Hf3TiCrN4 (Cm)

Hf3TiCrN4 was built from Ti4VN4 (I4/m) by replacing V by Cr, then replacing 75% of the Ti by Hf in an ordered pattern.

How was it computed?
Our DFT code relaxed the cell in r2SCAN, with our DFT code's soft PAW datasets, plane waves to 500 eV, Gaussian smearing of 0.1 eV. That geometry also served for the hybrid HSE03 (our DFT code). A copy was also relaxed with PBEsol (our DFT code).

Computing times, on virtual CPUs of a shared Intel Xeon server
Method | k-points | One run
r2SCAN (our DFT code) | 9×9×9 | 2.6 min on 8 CPUs
r2SCAN (VASP) | 9×9×9 | not given
PBEsol (our DFT code) | 9×9×9 | 2 min on 6 CPUs
HSE03 (our DFT code) | 9×9×9 | 13 min on 16 CPUs
PBEsol+DMFT (w2dynamics) | 10×10×10 | not given
One run is the wall time to compute the 9-atom cell from scratch, at fixed geometry with those k-points, plus any analysis of its bands, orbitals and charges, which differs between methods. DMFT's k-points and times are for primitive cells, which can have fewer atoms, and one run covers its bands and all the iterations of its loop.

r2SCAN tends to overstate a metal's moments. HSE03 tends to make a metal's bands too wide and its moments too large, so a GGA is often nearer to measurement. HSE03 is the screened hybrid HSE with about the range that was first printed for it, which is shorter than HSE06's. The density of states is a broadened average over interpolated bands, and can be 20% or more from the value at the Fermi level itself. The spins were started parallel, and another order may lie lower.

Where are the atoms?
The crystal is monoclinic (Cm). Its primitive cell in POSCAR format:
Hf3TiCrN4
1.0
-3.4456 3.3921 -2.2359
3.4456 -3.3921 -2.2359
-3.4886 -3.4353 2.2359
N Ti Hf Cr
4 1 3 1
Direct
0.0985 0.7032 0.8017
0.9044 0.2937 0.1982
0.2975 0.0999 0.3974
0.7046 0.9054 0.61
0.1888 0.3903 0.5792
0.805 0.6089 0.414
0.604 0.1996 0.8037
0.3977 0.7967 0.1944
0.9994 0.0022 0.0016

What is known of its stability?
At 0 K, the machine-learned potential SevenNet-l3i5 finds no imaginary vibration in a supercell of 72 atoms. Its r2SCAN energy of mixing from Ti4CrN4 and Hf4CrN4 in the I4/m structure is +12 meV/atom.

What does the calculation predict?
Method | Formation energy (eV/atom) | Spin moment per atom (μB) | Volume per atom (Å³) | Density of states within 0.4 eV of E_F (states/eV per atom)
r2SCAN | −1.515 | 0.15 | 11.76 | 0.37
HSE03 | n/a | 0.17 | n/a | 0.31
PBEsol | −1.509 | 0.03 | 11.33 | 0.35

It has no band gap in r2SCAN, and the states at the Fermi level are mainly Hf d, Ti d and Cr d. It has none in HSE03 either. The hybrid HSE06 in our DFT code has no result, as its electronic state failed the program's own checks. Dynamical mean-field theory (PBEsol+DMFT in w2dynamics; U = 5.7 eV and J = 0.7 eV on Cr d; U = 4.6 eV and J = 0.57 eV on Ti d; a static U of 6 eV on N p) describes the paramagnet at 600 K. Such results depend on U and J, and some true Mott insulators stay metals. The paramagnet is a metal whose quasiparticles are damped, so its mass enhancement is rough. It has a mass enhancement of 1.9 and unscreened d moments of up to 1.0 μB.